Relaxed structures: Ti3VAl2C2

The amount of B in Ti3VAl2C2 was varied, by putting it in place of one C atom (site 2 of 3) in cells of 48 and 16 atoms. In each cell the atoms and the lattice relaxed.

Ti3VAl2C2 (P-3m1), relaxed in HSEsol:
{"group": "P-3m1", "cell": {"a": 2.97, "c": 26.933}, "sites": [["Al", "2d", "1/3", "2/3", 0.3732], ["Al", "2d", "1/3", "2/3", 0.8728], ["C", "1a", 0, 0, 0], ["C", "1b", 0, 0, 0.5], ["C", "2c", 0, 0, 0.245], ["Ti", "2d", "1/3", "2/3", 0.0427], ["Ti", "2d", "1/3", "2/3", 0.5426], ["Ti", "2d", "1/3", "2/3", 0.7113], ["V", "2d", "1/3", "2/3", 0.2054]]}

B substituting for C (site 2 of 3) in Ti3VAl2C2 (P-3m1), 8.33% B, relaxed in r2SCAN:
{"group": "P31m", "cell": {"a": 5.225, "c": 27.135}, "sites": [["Al", "3c", 0, 0.3327, 0.3737], ["Al", "3c", 0, 0.3334, 0.8728], ["Al", "3c", 0, 0.6666, 0.6271], ["Al", "3c", 0, 0.6686, 0.1266], ["B", "1a", 0, 0, 0.2441], ["C", "1a", 0, 0, 0.5004], ["C", "1a", 0, 0, 0.7546], ["C", "1a", 0, 0, 0.9997], ["C", "2b", "1/3", "2/3", 0.2451], ["C", "2b", "1/3", "2/3", 0.5004], ["C", "2b", "1/3", "2/3", 0.7546], ["C", "2b", "1/3", "2/3", 0.9997], ["Ti", "3c", 0, 0.3333, 0.0425], ["Ti", "3c", 0, 0.3333, 0.7112], ["Ti", "3c", 0, 0.3334, 0.5431], ["Ti", "3c", 0, 0.6606, 0.2896], ["Ti", "3c", 0, 0.6666, 0.9569], ["Ti", "3c", 0, 0.6668, 0.4577], ["V", "3c", 0, 0.3429, 0.2053], ["V", "3c", 0, 0.6667, 0.7941]]}

B substituting for C (site 2 of 3) in Ti3VAl2C2 (P-3m1), 8.33% B, relaxed in PBEsol:
{"group": "P31m", "cell": {"a": 5.197, "c": 26.984}, "sites": [["Al", "3c", 0, 0.3324, 0.3737], ["Al", "3c", 0, 0.3333, 0.8729], ["Al", "3c", 0, 0.6667, 0.6271], ["Al", "3c", 0, 0.6687, 0.1265], ["B", "1a", 0, 0, 0.2442], ["C", "1a", 0, 0, 0.5005], ["C", "1a", 0, 0, 0.7546], ["C", "1a", 0, 0, 0.9997], ["C", "2b", "1/3", "2/3", 0.2452], ["C", "2b", "1/3", "2/3", 0.5004], ["C", "2b", "1/3", "2/3", 0.7546], ["C", "2b", "1/3", "2/3", 0.9997], ["Ti", "3c", 0, 0.3332, 0.0424], ["Ti", "3c", 0, 0.3333, 0.7114], ["Ti", "3c", 0, 0.3334, 0.5431], ["Ti", "3c", 0, 0.6602, 0.2894], ["Ti", "3c", 0, 0.6666, 0.957], ["Ti", "3c", 0, 0.6668, 0.4578], ["V", "3c", 0, 0.343, 0.2053], ["V", "3c", 0, 0.6667, 0.794]]}

B substituting for C (site 2 of 3) in Ti3VAl2C2 (P-3m1), 8.33% B, relaxed in HSE06:
{"group": "P31m", "cell": {"a": 5.198, "c": 27.028}, "sites": [["Al", "3c", 0, 0.3328, 0.3735], ["Al", "3c", 0, 0.3334, 0.8726], ["Al", "3c", 0, 0.6666, 0.6269], ["Al", "3c", 0, 0.6691, 0.127], ["B", "1a", 0, 0, 0.2436], ["C", "1a", 0, 0, 0.5001], ["C", "1a", 0, 0, 0.7548], ["C", "1a", 0, 0, 0.9999], ["C", "2b", "1/3", "2/3", 0.2449], ["C", "2b", "1/3", "2/3", 0.5001], ["C", "2b", "1/3", "2/3", 0.7548], ["C", "2b", "1/3", "2/3", 0], ["Ti", "3c", 0, 0.3332, 0.0426], ["Ti", "3c", 0, 0.3333, 0.7113], ["Ti", "3c", 0, 0.3334, 0.5428], ["Ti", "3c", 0, 0.661, 0.2892], ["Ti", "3c", 0, 0.6666, 0.9573], ["Ti", "3c", 0, 0.6668, 0.4576], ["V", "3c", 0, 0.3438, 0.2054], ["V", "3c", 0, 0.6667, 0.7945]]}

B substituting for C (site 2 of 3) in Ti3VAl2C2 (P-3m1), 8.33% B, relaxed in HSEsol:
{"group": "P31m", "cell": {"a": 5.166, "c": 26.874}, "sites": [["Al", "3c", 0, 0.3327, 0.3735], ["Al", "3c", 0, 0.3334, 0.8727], ["Al", "3c", 0, 0.6667, 0.6269], ["Al", "3c", 0, 0.669, 0.127], ["B", "1a", 0, 0, 0.2436], ["C", "1a", 0, 0, 0.5002], ["C", "1a", 0, 0, 0.7549], ["C", "1a", 0, 0, 0.9999], ["C", "2b", "1/3", "2/3", 0.2449], ["C", "2b", "1/3", "2/3", 0.5001], ["C", "2b", "1/3", "2/3", 0.7549], ["C", "2b", "1/3", "2/3", 0.9999], ["Ti", "3c", 0, 0.3332, 0.0426], ["Ti", "3c", 0, 0.3333, 0.7113], ["Ti", "3c", 0, 0.3334, 0.5428], ["Ti", "3c", 0, 0.6609, 0.2892], ["Ti", "3c", 0, 0.6666, 0.9572], ["Ti", "3c", 0, 0.6668, 0.4576], ["V", "3c", 0, 0.3437, 0.2053], ["V", "3c", 0, 0.6667, 0.7945]]}

B substituting for C (site 2 of 3) in Ti3VAl2C2 (P-3m1), 25% B, relaxed in r2SCAN:
16
Lattice="3.03 0 0 -1.515 2.6241 0 0 0 27.2003" pbc="T T T"
Ti 0 1.749 1.117
Al 1.515 0.875 3.403
V 0 1.749 5.535
B 0 0 6.629
Ti 1.515 0.875 7.913
Al 0 1.749 10.208
Ti 1.515 0.875 12.493
C 0 0 13.647
Ti 0 1.749 14.804
Al 1.515 0.875 17.079
Ti 0 1.749 19.355
C 0 0 20.529
V 1.515 0.875 21.595
Al 0 1.749 23.728
Ti 1.515 0.875 26.001
C 0 0 27.164

B substituting for C (site 2 of 3) in Ti3VAl2C2 (P-3m1), 25% B, relaxed in PBEsol:
16
Lattice="3.0145 0 0 -1.5072 2.6106 0 0 0 27.0454" pbc="T T T"
Ti 0 1.74 1.108
Al 1.507 0.87 3.381
V 0 1.74 5.5
B 0 0 6.594
Ti 1.507 0.87 7.863
Al 0 1.74 10.149
Ti 1.507 0.87 12.426
C 0 0 13.57
Ti 0 1.74 14.717
Al 1.507 0.87 16.983
Ti 0 1.74 19.252
C 0 0 20.412
V 1.507 0.87 21.468
Al 0 1.74 23.596
Ti 1.507 0.87 25.857
C 0 0 27.009

B substituting for C (site 2 of 3) in Ti3VAl2C2 (P-3m1), 25% B, relaxed in HSE06:
16
Lattice="3.0168 0 0 -1.5084 2.6126 0 0 0 27.0905" pbc="T T T"
Ti 0 1.742 1.105
Al 1.508 0.871 3.393
V 0 1.742 5.511
B 0 0 6.591
Ti 1.508 0.871 7.872
Al 0 1.742 10.17
Ti 1.508 0.871 12.454
C 0 0 13.594
Ti 0 1.742 14.741
Al 1.508 0.871 17.009
Ti 0 1.742 19.286
C 0 0 20.453
V 1.508 0.871 21.507
Al 0 1.742 23.628
Ti 1.508 0.871 25.9
C 0 0 27.055

B substituting for C (site 2 of 3) in Ti3VAl2C2 (P-3m1), 25% B, relaxed in HSEsol:
16
Lattice="2.9975 0 0 -1.4987 2.5959 0 0 0 26.9403" pbc="T T T"
Ti 0 1.731 1.101
Al 1.499 0.865 3.375
V 0 1.731 5.478
B 0 0 6.555
Ti 1.499 0.865 7.828
Al 0 1.731 10.111
Ti 1.499 0.865 12.382
C 0 0 13.517
Ti 0 1.731 14.658
Al 1.499 0.865 16.914
Ti 0 1.731 19.179
C 0 0 20.341
V 1.499 0.865 21.391
Al 0 1.731 23.499
Ti 1.499 0.865 25.757
C 0 0 26.906
